Relaxed structures: Ca3Ga2Ge4

In Ca3Ga2Ge4, one Ge atom in 12 (next to 1 Ga and 2 Ge) was replaced by Al, As or In. All runs used one cell of 27 atoms, in which the atoms and the lattice relaxed.

Ca3Ga2Ge4 (C2/m), relaxed in PBEsol:
{"group": "C2/m", "cell": {"a": 11.729, "b": 4.076, "c": 8.664, "beta": 109.94}, "sites": [["Ca", "2a", 0, 0, 0], ["Ca", "4i", 0.1143, 0.5, 0.689], ["Ga", "4i", 0.201, 0.5, 0.3451], ["Ge", "4i", 0.0917, 0, 0.3906], ["Ge", "4i", 0.2055, 0.5, 0.0497]]}

Ca3Ga2Ge4 (C2/m), relaxed in HSE06:
{"group": "C2/m", "cell": {"a": 12.131, "b": 4.061, "c": 8.769, "beta": 110.51}, "sites": [["Ca", "2a", 0, 0, 0], ["Ca", "4i", 0.1114, 0.5, 0.6887], ["Ga", "4i", 0.2032, 0.5, 0.3432], ["Ge", "4i", 0.097, 0, 0.3884], ["Ge", "4i", 0.2061, 0.5, 0.049]]}

Al substituting for Ge (next to 1 Ga and 2 Ge) in Ca3Ga2Ge4 (C2/m), 1 in 12, relaxed in r2SCAN:
27
Lattice="-5.9539 -6.1228 -0.0369 -5.9539 6.1228 -0.0369 2.9645 0 -8.225" pbc="T T T"
Ca -2.951 -2.055 -8.223
Ca -2.951 2.055 -8.223
Ge -6.592 -2.045 -7.878
Ge -6.592 2.045 -7.878
Ge -0.664 0 -7.848
Ca -5.237 -4.095 -5.712
Ca -5.285 0 -5.66
Ca -5.237 4.095 -5.712
Ga -7.573 -2.063 -5.482
Ga -7.573 2.063 -5.482
Ga -1.601 0 -5.429
Ge -8.932 0 -5.149
Ge -3.013 -2.023 -5.031
Ge -3.013 2.023 -5.031
Ge -5.961 -2.053 -3.248
Ge 0.016 0 -3.216
Ge -5.961 2.053 -3.248
Ga -1.396 -2.029 -2.839
Ga -7.345 0 -2.835
Ga -1.396 2.029 -2.839
Ca -3.696 -4.065 -2.62
Ca -3.727 0 -2.579
Ca -3.696 4.065 -2.62
Al -8.317 0 -0.479
Ge -2.305 -2.036 -0.418
Ge -2.305 2.036 -0.418
Ca -11.9 0 -0.088

Al substituting for Ge (next to 1 Ga and 2 Ge) in Ca3Ga2Ge4 (C2/m), 1 in 12, relaxed in PBEsol:
27
Lattice="-5.806 -6.1523 -0.0434 -5.806 6.1523 -0.0434 2.8816 0 -8.1725" pbc="T T T"
Ca -2.882 -2.074 -8.169
Ca -2.882 2.074 -8.169
Ge -6.431 -2.047 -7.826
Ge -0.664 0 -7.787
Ge -6.431 2.047 -7.826
Ca -5.134 -4.118 -5.695
Ca -5.181 0 -5.652
Ca -5.134 4.118 -5.695
Ga -7.406 -2.076 -5.436
Ga -1.589 0 -5.377
Ga -7.406 2.076 -5.436
Ge -8.767 0 -5.107
Ge -3.01 -2.032 -4.981
Ge -3.01 2.032 -4.981
Ge -5.764 -2.065 -3.253
Ge -5.764 2.065 -3.253
Ge 0.077 0 -3.22
Ga -7.157 0 -2.877
Ga -1.35 -2.033 -2.846
Ga -1.35 2.033 -2.846
Ca -3.592 -4.079 -2.589
Ca -3.625 0 -2.552
Ca -3.592 4.079 -2.589
Al -8.088 0 -0.507
Ge -2.244 -2.047 -0.43
Ge -2.244 2.047 -0.43
Ca 0.003 0 -0.013

Al substituting for Ge (next to 1 Ga and 2 Ge) in Ca3Ga2Ge4 (C2/m), 1 in 12, relaxed in HSE06:
27
Lattice="-5.994 -6.1375 -0.0387 -5.994 6.1375 -0.0387 2.9821 0 -8.2515" pbc="T T T"
Ca -2.972 -2.057 -8.245
Ca -2.972 2.057 -8.245
Ge -6.63 -2.051 -7.896
Ge -0.655 0 -7.862
Ge -6.63 2.051 -7.896
Ca -5.264 -4.107 -5.743
Ca -5.317 0 -5.695
Ca -5.264 4.107 -5.743
Ga -7.623 -2.072 -5.491
Ga -7.623 2.072 -5.491
Ga -1.612 0 -5.435
Ge -8.992 0 -5.169
Ge -3.043 -2.025 -5.038
Ge -3.043 2.025 -5.038
Ge -6.003 -2.062 -3.268
Ge -6.003 2.062 -3.268
Ge 0.019 0 -3.235
Ga -1.411 -2.031 -2.861
Ga -7.405 0 -2.873
Ga -1.411 2.031 -2.861
Ca -3.73 -4.075 -2.616
Ca -3.768 0 -2.575
Ca -3.73 4.075 -2.616
Al -8.365 0 -0.49
Ge -2.328 -2.042 -0.431
Ge -2.328 2.042 -0.431
Ca -11.978 0 -0.094

As substituting for Ge (next to 1 Ga and 2 Ge) in Ca3Ga2Ge4 (C2/m), 1 in 12, relaxed in r2SCAN:
27
Lattice="-6.0221 -6.1002 0.0455 -6.0221 6.1002 0.0455 3.1166 0 -8.2096" pbc="T T T"
Ca -8.885 0 -8.106
Ge -0.632 0 -7.791
Ge -6.627 -2.119 -7.696
Ge -6.627 2.119 -7.696
Ca -5.217 -4.095 -5.582
Ca -5.242 0 -5.637
Ca -5.217 4.095 -5.582
Ga -1.55 0 -5.362
Ga -7.549 -2.057 -5.294
Ga -7.549 2.057 -5.294
Ge -2.974 -2.03 -5.004
Ge -2.974 2.03 -5.004
Ge -8.944 0 -4.925
Ge -5.921 -2.071 -3.141
Ge 0.047 0 -3.143
Ge -5.921 2.071 -3.141
Ga -1.373 -2.028 -2.78
Ga -7.273 0 -2.843
Ga -1.373 2.028 -2.78
Ca -3.666 -4.091 -2.5
Ca -3.694 0 -2.538
Ca -3.666 4.091 -2.5
Ge -2.33 -1.993 -0.359
As -8.438 0 -0.392
Ge -2.33 1.993 -0.359
Ca -6.088 -2.03 0
Ca -6.088 2.03 0

As substituting for Ge (next to 1 Ga and 2 Ge) in Ca3Ga2Ge4 (C2/m), 1 in 12, relaxed in PBEsol:
27
Lattice="-5.8649 -6.1347 0.0305 -5.8649 6.1347 0.0305 3.0152 0 -8.1532" pbc="T T T"
Ca -8.667 0 -8.075
Ge -6.48 -2.136 -7.653
Ge -0.646 0 -7.728
Ge -6.48 2.136 -7.653
Ca -5.118 -4.133 -5.576
Ca -5.139 0 -5.637
Ca -5.118 4.133 -5.576
Ga -7.378 -2.07 -5.255
Ga -1.566 0 -5.305
Ga -7.378 2.07 -5.255
Ge -2.983 -2.053 -4.955
Ge -2.983 2.053 -4.955
Ge -8.766 0 -4.896
Ge -5.689 -2.079 -3.173
Ge -5.689 2.079 -3.173
Ge 0.075 0 -3.139
Ga -1.319 -2.056 -2.788
Ga -7.055 0 -2.83
Ga -1.319 2.056 -2.788
Ca -3.557 -4.13 -2.484
Ca -3.562 0 -2.522
Ca -3.557 4.13 -2.484
Ge -2.272 -2.004 -0.378
As -8.234 0 -0.428
Ge -2.272 2.004 -0.378
Ca -5.935 -2.037 -0.028
Ca -5.935 2.037 -0.028

As substituting for Ge (next to 1 Ga and 2 Ge) in Ca3Ga2Ge4 (C2/m), 1 in 12, relaxed in HSE06:
27
Lattice="-6.0812 -6.1026 0.0488 -6.0812 6.1026 0.0488 3.1514 0 -8.2428" pbc="T T T"
Ca -8.985 0 -8.137
Ge -0.629 0 -7.806
Ge -6.684 -2.102 -7.717
Ge -6.684 2.102 -7.717
Ca -5.278 0 -5.659
Ca -5.255 -4.095 -5.616
Ca -5.255 4.095 -5.616
Ga -1.561 0 -5.367
Ga -7.618 -2.054 -5.298
Ga -7.618 2.054 -5.298
Ge -3 -2.034 -5.014
Ge -3 2.034 -5.014
Ge -9.035 0 -4.932
Ge -5.972 -2.074 -3.156
Ge 0.053 0 -3.165
Ge -5.972 2.074 -3.156
Ga -7.342 0 -2.855
Ga -1.385 -2.029 -2.802
Ga -1.385 2.029 -2.802
Ca -3.708 -4.094 -2.501
Ca -3.74 0 -2.531
Ca -3.708 4.094 -2.501
Ge -2.363 -2.001 -0.375
As -8.526 0 -0.384
Ge -2.363 2.001 -0.375
Ca -6.146 -2.035 0
Ca -6.146 2.035 0

In substituting for Ge (next to 1 Ga and 2 Ge) in Ca3Ga2Ge4 (C2/m), 1 in 12, relaxed in r2SCAN:
27
Lattice="-5.9756 -6.1528 -0.0244 -5.9756 6.1528 -0.0244 2.9931 0 -8.2672" pbc="T T T"
Ca -2.912 -2.081 -8.225
Ca -2.912 2.081 -8.225
Ge -6.649 -2.112 -7.89
Ge -0.638 0 -7.873
Ge -6.649 2.112 -7.89
Ca -5.245 -4.119 -5.723
Ca -5.319 0 -5.652
Ca -5.245 4.119 -5.723
Ga -7.599 -2.096 -5.493
Ga -7.599 2.096 -5.493
Ga -1.596 0 -5.44
Ge -8.945 0 -5.19
Ge -3.029 -2.021 -5.029
Ge -3.029 2.021 -5.029
Ge -5.975 -2.081 -3.258
Ge -5.975 2.081 -3.258
Ge 0.022 0 -3.22
Ga -7.367 0 -2.995
Ga -1.401 -2.033 -2.841
Ga -1.401 2.033 -2.841
Ca -3.705 -4.072 -2.618
Ca -3.743 0 -2.567
Ca -3.705 4.072 -2.618
In -8.213 0 -0.455
Ge -2.319 -2.041 -0.403
Ge -2.319 2.041 -0.403
Ca 0.005 0 -0.025

In substituting for Ge (next to 1 Ga and 2 Ge) in Ca3Ga2Ge4 (C2/m), 1 in 12, relaxed in PBEsol:
27
Lattice="-5.8217 -6.1848 -0.0329 -5.8217 6.1848 -0.0329 2.9041 0 -8.2174" pbc="T T T"
Ca -2.847 -2.107 -8.173
Ca -2.847 2.107 -8.173
Ge -6.478 -2.113 -7.839
Ge -0.641 0 -7.813
Ge -6.478 2.113 -7.839
Ca -5.137 -4.143 -5.711
Ca -5.21 0 -5.653
Ca -5.137 4.143 -5.711
Ga -7.427 -2.109 -5.445
Ga -1.583 0 -5.388
Ga -7.427 2.109 -5.445
Ge -8.776 0 -5.164
Ge -3.026 -2.031 -4.984
Ge -3.026 2.031 -4.984
Ge -5.776 -2.094 -3.263
Ge -5.776 2.094 -3.263
Ge 0.086 0 -3.228
Ga -7.168 0 -3.028
Ga -1.354 -2.034 -2.852
Ga -1.354 2.034 -2.852
Ca -3.594 -4.089 -2.593
Ca -3.594 4.089 -2.593
Ca -3.645 0 -2.542
In -7.981 0 -0.492
Ge -2.256 -2.051 -0.42
Ge -2.256 2.051 -0.42
Ca -0.001 0 -0.029

In substituting for Ge (next to 1 Ga and 2 Ge) in Ca3Ga2Ge4 (C2/m), 1 in 12, relaxed in HSE06:
27
Lattice="-6.0137 -6.1683 -0.031 -6.0137 6.1683 -0.031 3.0031 0 -8.2958" pbc="T T T"
Ca -2.935 -2.084 -8.25
Ca -2.935 2.084 -8.25
Ge -6.687 -2.117 -7.915
Ge -0.634 0 -7.892
Ge -6.687 2.117 -7.915
Ca -5.273 -4.133 -5.764
Ca -5.273 4.133 -5.764
Ca -5.357 0 -5.693
Ga -7.651 -2.106 -5.508
Ga -1.611 0 -5.454
Ga -7.651 2.106 -5.508
Ge -9.005 0 -5.224
Ge -3.063 -2.022 -5.041
Ge -3.063 2.022 -5.041
Ge -6.018 -2.09 -3.282
Ge -6.018 2.09 -3.282
Ge 0.023 0 -3.244
Ga -7.424 0 -3.032
Ga -1.419 -2.035 -2.867
Ga -1.419 2.035 -2.867
Ca -3.74 -4.082 -2.62
Ca -3.788 0 -2.566
Ca -3.74 4.082 -2.62
In -8.268 0 -0.479
Ge -2.34 -2.047 -0.42
Ge -2.34 2.047 -0.42
Ca 0.007 0 -0.031
